Relaxed structures: HfZrTi2Si4

Biaxial strain was applied to HfZrTi2Si4 in the (010) plane. Positive strain is tensile. Indices refer to the conventional cell of the ordered crystal (Pm). The atoms and the rest of the lattice relaxed, so that the only stress is the imposed one.

HfZrTi2Si4 (Pm), +0.75% biaxial strain in the (010) plane, relaxed in PBEsol (GPAW):
{"group": "Pm", "cell": {"a": 5.16, "b": 3.679, "c": 6.761, "beta": 90.08}, "sites": [["Hf", "1a", 0.6273, 0, 0.3252], ["Si", "1a", 0.1469, 0, 0.4554], ["Si", "1a", 0.3532, 0, 0.9565], ["Si", "1b", 0.6362, 0.5, 0.0438], ["Si", "1b", 0.8635, 0.5, 0.5421], ["Ti", "1b", 0.1247, 0.5, 0.1769], ["Ti", "1b", 0.3762, 0.5, 0.6752], ["Zr", "1a", 0.872, 0, 0.8248]]}

HfZrTi2Si4 (Pm), +1.5% biaxial strain in the (010) plane, relaxed in PBEsol (GPAW):
{"group": "Pm", "cell": {"a": 5.198, "b": 3.658, "c": 6.811, "beta": 90.08}, "sites": [["Hf", "1a", 0.626, 0, 0.3256], ["Si", "1a", 0.1467, 0, 0.4551], ["Si", "1a", 0.3534, 0, 0.9561], ["Si", "1b", 0.6365, 0.5, 0.0441], ["Si", "1b", 0.8633, 0.5, 0.5424], ["Ti", "1b", 0.1238, 0.5, 0.1766], ["Ti", "1b", 0.3771, 0.5, 0.6748], ["Zr", "1a", 0.8732, 0, 0.8252]]}

HfZrTi2Si4 (Pm), +2.25% biaxial strain in the (010) plane, relaxed in PBEsol (GPAW):
{"group": "Pm", "cell": {"a": 5.237, "b": 3.636, "c": 6.862, "beta": 90.08}, "sites": [["Hf", "1a", 0.6246, 0, 0.3261], ["Si", "1a", 0.1465, 0, 0.4548], ["Si", "1a", 0.3536, 0, 0.9558], ["Si", "1b", 0.6368, 0.5, 0.0444], ["Si", "1b", 0.863, 0.5, 0.5426], ["Ti", "1b", 0.1229, 0.5, 0.1763], ["Ti", "1b", 0.3781, 0.5, 0.6744], ["Zr", "1a", 0.8744, 0, 0.8256]]}

HfZrTi2Si4 (Pm), +2.25% biaxial strain in the (010) plane, other dimensions held, relaxed in PBEsol (GPAW):
{"group": "Pm", "cell": {"a": 5.237, "b": 3.699, "c": 6.862, "beta": 90.08}, "sites": [["Hf", "1a", 0.6264, 0, 0.3254], ["Si", "1a", 0.1466, 0, 0.4551], ["Si", "1a", 0.3535, 0, 0.9562], ["Si", "1b", 0.6367, 0.5, 0.0442], ["Si", "1b", 0.863, 0.5, 0.5423], ["Ti", "1b", 0.1244, 0.5, 0.1769], ["Ti", "1b", 0.3766, 0.5, 0.675], ["Zr", "1a", 0.8727, 0, 0.8249]]}
